Relaxed structures: ZnSnPAs

In ZnSnPAs, every Sn atom was replaced by Si, Ge or Pb. Each began in the structure of ZnSnPAs, and the atoms and the lattice relaxed within its symmetry.

ZnSiPAs (I212121), relaxed in PBE (VASP):
{"group": "I2_12_12_1", "cell": {"a": 5.518, "b": 5.565, "c": 10.806}, "sites": [["As", "4a", 0.2405, 0.5, 0.75], ["P", "4b", 0.25, 0.0208, 0], ["Si", "4c", 0, 0.25, 0.8791], ["Zn", "4c", 0, 0.25, 0.3832]]}

ZnGePAs (I212121), held on the lattice of ZnSnPAs, relaxed in PBE (VASP):
{"group": "I2_12_12_1", "cell": {"a": 5.8, "b": 5.83, "c": 11.699}, "sites": [["As", "4a", 0.2482, 0.5, 0.25], ["Ge", "4c", 0, 0.25, 0.8782], ["P", "4b", 0.25, 0.0095, 0], ["Zn", "4c", 0, 0.25, 0.3831]]}
